Relaxed structures: Ni2CuAl3

One point defect at a time was put into Ni2CuAl3: Cu-on-Ni antisite; Cu vacancy; Ni-on-Cu antisite. The perfect cell has 24 atoms. Its lattice was held, and the atoms relaxed.

A neutral Cu-on-Ni antisite in Ni2CuAl3 (Cmmm), 24-atom cell, relaxed in PBEsol (VASP):
24
Lattice="4.0816 0 5.7866 -4.0816 0 5.7866 2.0408 -6.1341 2.8933" pbc="T T T"
Cu 2.039 -6.124 2.902
Ni 2.042 -2.039 2.9
Cu 0 -0.004 2.893
Al 0.002 -2.1 4.34
Al -2.041 -0.03 4.322
Al 2.041 -0.001 4.339
Al 2.01 -4.034 4.363
Ni -0.008 -4.11 5.812
Ni -2.041 -2.027 5.787
Ni 2.041 -2.018 5.787
Al -2.071 -4.033 7.22
Al 2.071 -4.034 7.21
Al 0.002 -2.071 7.216
Al 4.079 -2.1 7.234
Al 2.041 -0.001 7.234
Al -2.041 -0.03 7.251
Cu 2.042 -6.124 8.671
Cu 0 -4.107 8.68
Ni 4.082 -4.11 8.68
Ni 2.04 -2.039 8.674
Al 2.071 -4.033 10.14
Al -0.002 -2.071 10.144
Ni 0.008 -4.11 11.548
Cu 2.041 -6.126 11.573

A neutral Cu vacancy in Ni2CuAl3 (Cmmm), 24-atom cell, relaxed in PBEsol (VASP):
{"group": "C2/m", "cell": {"a": 7.081, "b": 12.268, "c": 7.081, "beta": 109.6}, "sites": [["Al", "4i", 0.1197, 0, 0.3583], ["Al", "4i", 0.14, 0.5, 0.8815], ["Al", "8j", 0.1212, 0.1664, 0.8781], ["Al", "8j", 0.1251, 0.3288, 0.3754], ["Cu", "2d", 0, 0.5, 0.5], ["Cu", "4i", 0.245, 0.5, 0.2563], ["Ni", "4g", 0, 0.3347, 0], ["Ni", "4h", 0, 0.1652, 0.5], ["Ni", "8j", 0.2463, 0.3316, 0.7501]]}

A neutral Ni-on-Cu antisite in Ni2CuAl3 (Cmmm), 24-atom cell, relaxed in PBEsol (VASP):
{"group": "C2/m", "cell": {"a": 7.081, "b": 12.268, "c": 7.081, "beta": 109.6}, "sites": [["Al", "4i", 0.1231, 0, 0.369], ["Al", "4i", 0.13, 0.5, 0.8778], ["Al", "8j", 0.1235, 0.1689, 0.8767], ["Al", "8j", 0.1249, 0.3287, 0.3748], ["Cu", "2d", 0, 0.5, 0.5], ["Cu", "4i", 0.2488, 0.5, 0.253], ["Ni", "2a", 0, 0, 0], ["Ni", "4g", 0, 0.3346, 0], ["Ni", "4h", 0, 0.1646, 0.5], ["Ni", "8j", 0.2488, 0.3339, 0.7506]]}
